Relaxed structures: IrNiGe2

Films of IrNiGe2 with (100) faces were cut to different thicknesses. Each has the bulk's composition, and bare surfaces. Indices refer to the conventional cell of the ordered crystal (Pmn21). The in-plane lattice was held at the bulk's, and all atoms relaxed.

The (100) surface of IrNiGe2 (Pmn21), 3.6 Å film, relaxed in PBE (Quantum ESPRESSO):
8
Lattice="5.3845 0 0 0 6.1362 0 0 0 14.8161" pbc="T T F"
Ge 0.001 0 6.112
Ge 2.692 3.068 6.112
Ni 1.346 1.534 7.408
Ir 4.038 1.534 7.407
Ir 1.346 4.602 7.409
Ni 4.038 4.602 7.408
Ge 2.693 0 8.704
Ge 5.384 3.068 8.704

The (100) surface of IrNiGe2 (Pmn21), 5.4 Å film, relaxed in PBE (Quantum ESPRESSO):
12
Lattice="5.3845 0 0 0 6.1362 0 0 0 16.6322" pbc="T T F"
Ge 5.061 0.389 6.534
Ir 1.43 4.856 6.527
Ge 2.368 2.611 6.557
Ni 4.073 4.358 6.705
Ni 1.303 1.292 8.316
Ir 4.027 1.819 8.316
Ge 0.32 3.645 8.316
Ge 2.902 5.633 8.316
Ni 4.073 4.358 9.928
Ge 5.061 0.389 10.098
Ge 2.368 2.611 10.076
Ir 1.43 4.856 10.105

The (100) surface of IrNiGe2 (Pmn21), 7.3 Å film, relaxed in PBE (Quantum ESPRESSO):
16
Lattice="5.3845 0 0 0 6.1362 0 0 0 18.4483" pbc="T T F"
Ge 2.35 2.638 6.42
Ge 5.035 0.326 6.468
Ir 1.454 4.877 6.63
Ni 4.068 4.331 6.763
Ir 4.02 1.811 8.11
Ni 1.313 1.302 8.181
Ge 0.293 3.65 8.389
Ge 2.931 5.61 8.435
Ge 2.454 2.542 10.013
Ge 5.092 0.582 10.059
Ni 4.071 4.37 10.268
Ir 1.365 4.879 10.338
Ni 1.316 1.263 11.685
Ir 3.93 1.809 11.818
Ge 0.349 3.395 11.981
Ge 3.034 5.706 12.028
